Relaxed structures: LiInO2

Hydrostatic pressure was applied to LiInO2. The atoms and the lattice relaxed at each pressure.

LiInO2 (P4/mmm), unstable to distortion according to a learned potential, relaxed in rev-vdW-DF2 (VASP):
{"group": "P4/mmm", "cell": {"a": 3.781, "c": 2.916}, "sites": [["In", "1c", 0.5, 0.5, 0], ["Li", "1b", 0, 0, 0.5], ["O", "2e", 0, 0.5, 0.5]]}

LiInO2 (P4/mmm), unstable to distortion according to a learned potential, relaxed in vdW-DF2 (SIESTA):
{"group": "P4/mmm", "cell": {"a": 3.898, "c": 3.053}, "sites": [["In", "1c", 0.5, 0.5, 0], ["Li", "1b", 0, 0, 0.5], ["O", "2e", 0, 0.5, 0.5]]}

LiInO2 (P4/mmm), at 5 GPa, relaxed in rev-vdW-DF2 (VASP):
{"group": "P4/mmm", "cell": {"a": 3.74, "c": 2.88}, "sites": [["In", "1c", 0.5, 0.5, 0], ["Li", "1b", 0, 0, 0.5], ["O", "2e", 0, 0.5, 0.5]]}

LiInO2 (P4/mmm), at 5 GPa, relaxed in vdW-DF2 (SIESTA):
{"group": "P4/mmm", "cell": {"a": 3.843, "c": 2.999}, "sites": [["In", "1c", 0.5, 0.5, 0], ["Li", "1b", 0, 0, 0.5], ["O", "2e", 0, 0.5, 0.5]]}

LiInO2 (P4/mmm), at 10 GPa, relaxed in rev-vdW-DF2 (VASP):
{"group": "P4/mmm", "cell": {"a": 3.705, "c": 2.849}, "sites": [["In", "1c", 0.5, 0.5, 0], ["Li", "1b", 0, 0, 0.5], ["O", "2e", 0, 0.5, 0.5]]}

LiInO2 (P4/mmm), at 10 GPa, relaxed in vdW-DF2 (SIESTA):
{"group": "P4/mmm", "cell": {"a": 3.798, "c": 2.959}, "sites": [["In", "1c", 0.5, 0.5, 0], ["Li", "1b", 0, 0, 0.5], ["O", "2e", 0, 0.5, 0.5]]}

LiInO2 (P4/mmm), at 15 GPa, relaxed in rev-vdW-DF2 (VASP):
{"group": "P4/mmm", "cell": {"a": 3.674, "c": 2.822}, "sites": [["In", "1c", 0.5, 0.5, 0], ["Li", "1b", 0, 0, 0.5], ["O", "2e", 0, 0.5, 0.5]]}

LiInO2 (P4/mmm), at 15 GPa, relaxed in vdW-DF2 (SIESTA):
{"group": "P4/mmm", "cell": {"a": 3.76, "c": 2.924}, "sites": [["In", "1c", 0.5, 0.5, 0], ["Li", "1b", 0, 0, 0.5], ["O", "2e", 0, 0.5, 0.5]]}

LiInO2 (P4/mmm), at 20 GPa, relaxed in rev-vdW-DF2 (VASP):
{"group": "P4/mmm", "cell": {"a": 3.646, "c": 2.797}, "sites": [["In", "1c", 0.5, 0.5, 0], ["Li", "1b", 0, 0, 0.5], ["O", "2e", 0, 0.5, 0.5]]}

LiInO2 (P4/mmm), at 20 GPa, relaxed in vdW-DF2 (SIESTA):
{"group": "P4/mmm", "cell": {"a": 3.727, "c": 2.894}, "sites": [["In", "1c", 0.5, 0.5, 0], ["Li", "1b", 0, 0, 0.5], ["O", "2e", 0, 0.5, 0.5]]}
